Relaxed structures: NbMoAs2

In NbMoAs2, one As atom in 16 (site 2 of 2) was replaced by Ge or Sn. All runs used one cell of 32 atoms, in which the atoms and the lattice relaxed.

NbMoAs2 (P-3m1), relaxed in r2SCAN (VASP):
{"group": "P-3m1", "cell": {"a": 6.75, "c": 6.835}, "sites": [["As", "2d", "1/3", "2/3", 0.2455], ["As", "6i", 0.1667, 0.3335, 0.7523], ["Mo", "1b", 0, 0, 0.5], ["Mo", "3e", 0, 0.5, 0], ["Nb", "1a", 0, 0, 0], ["Nb", "3f", 0, 0.5, 0.5]]}

Ge substituting for As (site 2 of 2) in NbMoAs2 (P-3m1), 1 in 16, relaxed in r2SCAN (VASP):
{"group": "P3m1", "cell": {"a": 6.742, "c": 13.691}, "sites": [["As", "1a", 0, 0, 0.6185], ["As", "1c", "2/3", "1/3", 0.3734], ["As", "1c", "2/3", "1/3", 0.8715], ["As", "3d", 0.0001, 0.5, 0.1193], ["As", "3d", 0.1661, 0.3323, 0.872], ["As", "3d", 0.1665, 0.333, 0.3716], ["As", "3d", 0.5002, 0.0004, 0.6192], ["Ge", "1a", 0, 0, 0.1164], ["Mo", "1b", "1/3", "2/3", 0.2455], ["Mo", "1b", "1/3", "2/3", 0.7458], ["Mo", "3d", 0.3302, 0.1651, 0.4957], ["Mo", "3d", 0.3398, 0.1699, 0.9948], ["Nb", "1b", "1/3", "2/3", 0.4957], ["Nb", "1b", "1/3", "2/3", 0.9953], ["Nb", "3d", 0.3326, 0.1663, 0.7452], ["Nb", "3d", 0.3355, 0.1678, 0.2461]]}

Ge substituting for As (site 2 of 2) in NbMoAs2 (P-3m1), 1 in 16, relaxed in PBEsol (VASP):
{"group": "P3m1", "cell": {"a": 6.647, "c": 13.741}, "sites": [["As", "1a", 0, 0, 0.6181], ["As", "1c", "2/3", "1/3", 0.3731], ["As", "1c", "2/3", "1/3", 0.8716], ["As", "3d", 0.1661, 0.3323, 0.872], ["As", "3d", 0.1664, 0.3328, 0.3717], ["As", "3d", 0.5, 0, 0.1193], ["As", "3d", 0.5001, 0.0002, 0.6193], ["Ge", "1a", 0, 0, 0.1165], ["Mo", "1b", "1/3", "2/3", 0.2455], ["Mo", "1b", "1/3", "2/3", 0.7459], ["Mo", "3d", 0.3323, 0.1662, 0.4958], ["Mo", "3d", 0.339, 0.1695, 0.9947], ["Nb", "1b", "1/3", "2/3", 0.4956], ["Nb", "1b", "1/3", "2/3", 0.9954], ["Nb", "3d", 0.3326, 0.1663, 0.7452], ["Nb", "3d", 0.3352, 0.1676, 0.2461]]}

Sn substituting for As (site 2 of 2) in NbMoAs2 (P-3m1), 1 in 16, relaxed in r2SCAN (VASP):
{"group": "P3m1", "cell": {"a": 6.784, "c": 13.726}, "sites": [["As", "1a", 0, 0, 0.6193], ["As", "1c", "2/3", "1/3", 0.3793], ["As", "1c", "2/3", "1/3", 0.8647], ["As", "3d", 0.0003, 0.5001, 0.1195], ["As", "3d", 0.166, 0.3321, 0.8719], ["As", "3d", 0.1668, 0.3337, 0.3722], ["As", "3d", 0.5004, 0.0008, 0.6191], ["Mo", "1b", "1/3", "2/3", 0.246], ["Mo", "1b", "1/3", "2/3", 0.7453], ["Mo", "3d", 0.3224, 0.1612, 0.4965], ["Mo", "3d", 0.3613, 0.1807, 0.9905], ["Nb", "1b", "1/3", "2/3", 0.4963], ["Nb", "1b", "1/3", "2/3", 0.9946], ["Nb", "3d", 0.3292, 0.1646, 0.7444], ["Nb", "3d", 0.3488, 0.1744, 0.2506], ["Sn", "1a", 0, 0, 0.1144]]}

Sn substituting for As (site 2 of 2) in NbMoAs2 (P-3m1), 1 in 16, relaxed in PBEsol (VASP):
{"group": "P3m1", "cell": {"a": 6.681, "c": 13.789}, "sites": [["As", "1a", 0, 0, 0.6187], ["As", "1c", "2/3", "1/3", 0.3786], ["As", "1c", "2/3", "1/3", 0.865], ["As", "3d", 0.166, 0.332, 0.8717], ["As", "3d", 0.1668, 0.3335, 0.3726], ["As", "3d", 0.5002, 0.0004, 0.1196], ["As", "3d", 0.5004, 0.0007, 0.6193], ["Mo", "1b", "1/3", "2/3", 0.2458], ["Mo", "1b", "1/3", "2/3", 0.7454], ["Mo", "3d", 0.3262, 0.1631, 0.4966], ["Mo", "3d", 0.359, 0.1795, 0.9902], ["Nb", "1b", "1/3", "2/3", 0.4964], ["Nb", "1b", "1/3", "2/3", 0.9948], ["Nb", "3d", 0.3295, 0.1648, 0.7442], ["Nb", "3d", 0.3466, 0.1733, 0.2507], ["Sn", "1a", 0, 0, 0.1145]]}
